Relaxed structures: CdHg2ZnTe4

In CdHg2ZnTe4, every Cd atom was replaced by Mg or Pb. Each began in the structure of CdHg2ZnTe4, and the atoms and the lattice relaxed within its symmetry.

CdHg2ZnTe4 (R3m), relaxed in LDA (VASP):
{"group": "R3m", "cell": {"a": 4.481, "c": 43.954}, "sites": [["Cd", "3a", 0, 0, 0.2527], ["Hg", "3a", 0, 0, 0.5004], ["Hg", "3a", 0, 0, 0.7479], ["Te", "3a", 0, 0, 0.0586], ["Te", "3a", 0, 0, 0.3161], ["Te", "3a", 0, 0, 0.5638], ["Te", "3a", 0, 0, 0.8111], ["Zn", "3a", 0, 0, 0.9994]]}

CdHg2ZnTe4 (R3m), relaxed in WC (SIESTA):
{"group": "R3m", "cell": {"a": 4.546, "c": 44.566}, "sites": [["Cd", "3a", 0, 0, 0.2528], ["Hg", "3a", 0, 0, 0.5005], ["Hg", "3a", 0, 0, 0.7479], ["Te", "3a", 0, 0, 0.0589], ["Te", "3a", 0, 0, 0.316], ["Te", "3a", 0, 0, 0.5637], ["Te", "3a", 0, 0, 0.8111], ["Zn", "3a", 0, 0, 0.9991]]}

MgHg2ZnTe4 (R3m), relaxed in PBEsol (our DFT code):
{"group": "R3m", "cell": {"a": 4.518, "c": 44.179}, "sites": [["Hg", "3a", 0, 0, 0.5007], ["Hg", "3a", 0, 0, 0.7479], ["Mg", "3a", 0, 0, 0.2521], ["Te", "3a", 0, 0, 0.0587], ["Te", "3a", 0, 0, 0.3155], ["Te", "3a", 0, 0, 0.5645], ["Te", "3a", 0, 0, 0.8113], ["Zn", "3a", 0, 0, 0.9992]]}

MgHg2ZnTe4 (R3m), relaxed in LDA (VASP):
{"group": "R3m", "cell": {"a": 4.478, "c": 43.78}, "sites": [["Hg", "3a", 0, 0, 0.5008], ["Hg", "3a", 0, 0, 0.7479], ["Mg", "3a", 0, 0, 0.2521], ["Te", "3a", 0, 0, 0.0586], ["Te", "3a", 0, 0, 0.3156], ["Te", "3a", 0, 0, 0.5646], ["Te", "3a", 0, 0, 0.8113], ["Zn", "3a", 0, 0, 0.9991]]}

MgHg2ZnTe4 (R3m), relaxed in WC (SIESTA):
{"group": "R3m", "cell": {"a": 4.547, "c": 44.364}, "sites": [["Hg", "3a", 0, 0, 0.5007], ["Hg", "3a", 0, 0, 0.7478], ["Mg", "3a", 0, 0, 0.2524], ["Te", "3a", 0, 0, 0.0588], ["Te", "3a", 0, 0, 0.3157], ["Te", "3a", 0, 0, 0.5644], ["Te", "3a", 0, 0, 0.8113], ["Zn", "3a", 0, 0, 0.9988]]}

PbHg2ZnTe4 (R3m), unstable to distortion according to a learned potential, relaxed in r2SCAN (our DFT code):
{"group": "R3m", "cell": {"a": 4.57, "c": 48.268}, "sites": [["Hg", "3a", 0, 0, 0.494], ["Hg", "3a", 0, 0, 0.7481], ["Pb", "3a", 0, 0, 0.2535], ["Te", "3a", 0, 0, 0.0618], ["Te", "3a", 0, 0, 0.3243], ["Te", "3a", 0, 0, 0.5543], ["Te", "3a", 0, 0, 0.8079], ["Zn", "3a", 0, 0, 0.0062]]}

PbHg2ZnTe4 (R3m), unstable to distortion according to a learned potential, relaxed in PBEsol (our DFT code):
{"group": "R3m", "cell": {"a": 4.531, "c": 47.665}, "sites": [["Hg", "3a", 0, 0, 0.4942], ["Hg", "3a", 0, 0, 0.7482], ["Pb", "3a", 0, 0, 0.2538], ["Te", "3a", 0, 0, 0.0617], ["Te", "3a", 0, 0, 0.324], ["Te", "3a", 0, 0, 0.5543], ["Te", "3a", 0, 0, 0.8079], ["Zn", "3a", 0, 0, 0.006]]}

PbHg2ZnTe4 (R3m), unstable to distortion according to a learned potential, relaxed in WC (SIESTA):
{"group": "R3m", "cell": {"a": 4.567, "c": 47.719}, "sites": [["Hg", "3a", 0, 0, 0.4945], ["Hg", "3a", 0, 0, 0.7481], ["Pb", "3a", 0, 0, 0.254], ["Te", "3a", 0, 0, 0.0618], ["Te", "3a", 0, 0, 0.3236], ["Te", "3a", 0, 0, 0.5545], ["Te", "3a", 0, 0, 0.8079], ["Zn", "3a", 0, 0, 0.0055]]}

PbHg2ZnTe4 (R3m), held on the lattice of CdHg2ZnTe4, relaxed in r2SCAN (our DFT code):
{"group": "R3m", "cell": {"a": 4.563, "c": 44.808}, "sites": [["Hg", "3a", 0, 0, 0.4929], ["Hg", "3a", 0, 0, 0.7467], ["Pb", "3a", 0, 0, 0.2545], ["Te", "3a", 0, 0, 0.0621], ["Te", "3a", 0, 0, 0.3253], ["Te", "3a", 0, 0, 0.5553], ["Te", "3a", 0, 0, 0.8088], ["Zn", "3a", 0, 0, 0.0043]]}

PbHg2ZnTe4 (R3m), held on the lattice of CdHg2ZnTe4, relaxed in PBEsol (our DFT code):
{"group": "R3m", "cell": {"a": 4.523, "c": 44.356}, "sites": [["Hg", "3a", 0, 0, 0.2534], ["Hg", "3a", 0, 0, 0.5068], ["Pb", "3a", 0, 0, 0.7451], ["Te", "3a", 0, 0, 0.1912], ["Te", "3a", 0, 0, 0.4444], ["Te", "3a", 0, 0, 0.6744], ["Te", "3a", 0, 0, 0.9382], ["Zn", "3a", 0, 0, 0.9963]]}

PbHg2ZnTe4 (R3m), held on the lattice of CdHg2ZnTe4, relaxed in WC (SIESTA):
{"group": "R3m", "cell": {"a": 4.546, "c": 44.558}, "sites": [["Hg", "3a", 0, 0, 0.2536], ["Hg", "3a", 0, 0, 0.5064], ["Pb", "3a", 0, 0, 0.7449], ["Te", "3a", 0, 0, 0.1913], ["Te", "3a", 0, 0, 0.4442], ["Te", "3a", 0, 0, 0.6746], ["Te", "3a", 0, 0, 0.9382], ["Zn", "3a", 0, 0, 0.9968]]}
